Computed properties of Al2WMo2 (Fmmm)

This crystal was modelled from Ta2WMo2 (Fmmm; itself made from Mo by substitution) by replacing Ta by Al.

Method
The geometry is from r2SCAN (VASP, 450 eV cutoff) under symmetry constraints. Values from the machine-learned potential PET-OMAD-S follow a separate relaxation.

Computing times, on virtual CPUs of a shared Intel Xeon server
Method | k-points | One run
r2SCAN (VASP) | 14×14×14 | 2.5 min on 4 CPUs
TPSS (VASP) | 14×14×14 | 3.2 min on 8 CPUs
PET-OMAD-S | n/a | under 1 s on 1 CPU
One run is the wall time to compute the 5-atom cell from scratch, at fixed geometry with those k-points, plus any analysis of its bands, orbitals and charges, which differs between methods.

A machine-learned potential finds that this structure, once disturbed, distorts and gains at least 36 meV per atom. The density of states is a broadened average over interpolated bands, and can be 20% or more from the value at the Fermi level itself.

Structure
data_Al2WMo2
_symmetry_space_group_name_H-M 'Fmmm'
_symmetry_Int_Tables_number 69
_cell_length_a 3.196
_cell_length_b 4.439
_cell_length_c 22.02
_cell_angle_alpha 90
_cell_angle_beta 90
_cell_angle_gamma 90
loop_
_atom_site_label
_atom_site_fract_x
_atom_site_fract_y
_atom_site_fract_z
Mo1 0 0 0.3994
Al1 0 0 0.1973
W1 0 0 0

Properties
Property | r2SCAN | PET-OMAD-S
Formation energy (eV/atom) | −0.021 | −0.012
Volume per atom (Å³) | 15.62 | 15.38
Density of states at E_F (states/eV per atom) | 0.44 | n/a

It has no band gap in r2SCAN, and the states at the Fermi level are mainly Mo d.

Stability
At 0 K, PET-OMAD-S finds it unstable, with imaginary vibration at the zone centre (down to 64i cm⁻¹).